LaPt2Zn4 (P42/mnm)

The starting structure is a calculated one from the Alexandria database (agm005973454).

Structure relaxed by r2SCAN in our DFT code. Also run on that structure: the hybrid HSE06 (our DFT code). Relaxed separately: PBEsol (our DFT code) and the machine-learned potential PET-OMat-S.

Computing times, on virtual CPUs of a shared AMD EPYC server
Method | k-points | One run
r2SCAN (our DFT code) | 4×4×8 | 60 s on 1 CPU
r2SCAN (VASP) | 4×4×8 | not given
PBEsol (our DFT code) | 4×4×8 | 62 s on 1 CPU
TM (VASP) | 4×4×8 | not given
r2SCAN+SOC (our DFT code) | 4×4×8 | 69 s on 4 CPUs
HSE06 (our DFT code) | 4×4×8 | 56 s on 8 CPUs
PET-OMat-S | n/a | under 1 s on 1 CPU
One run is the wall time to compute the 14-atom cell from scratch, at fixed geometry with those k-points, plus any analysis of its bands, orbitals and charges, which differs between methods.

HSE06 tends to make a metal's bands too wide and its moments too large, so a GGA is often nearer to measurement. The density of states is a broadened average over interpolated bands, and can be 20% or more from the value at the Fermi level itself.

{"space_group": "P42/mnm (No. 136)", "abc_angstrom": [7.623, 7.623, 4.234], "angles": [90, 90, 90], "sites": [["Zn", "8i", 0.1487, 0.5924, 0], ["La", "2a", 0, 0, 0], ["Pt", "4f", 0.2794, 0.2794, 0]]}

Property | r2SCAN | HSE06 | PBEsol | PET-OMat-S
Formation energy (eV/atom) | −0.737 | n/a | −0.653 | −0.682
Volume per atom (Å³) | 17.57 | n/a | 17.18 | 18.15
Bulk modulus (GPa) | n/a | n/a | 118 | 97
Density of states within 0.4 eV of E_F (states/eV per atom) | 0.37 | 0.32 | 0.38 | n/a
Highest phonon at Γ (cm⁻¹) | n/a | n/a | 202 | 191

It has no band gap in r2SCAN. It has none in HSE06 either.

At 0 K, PBEsol finds no imaginary vibration at the zone centre.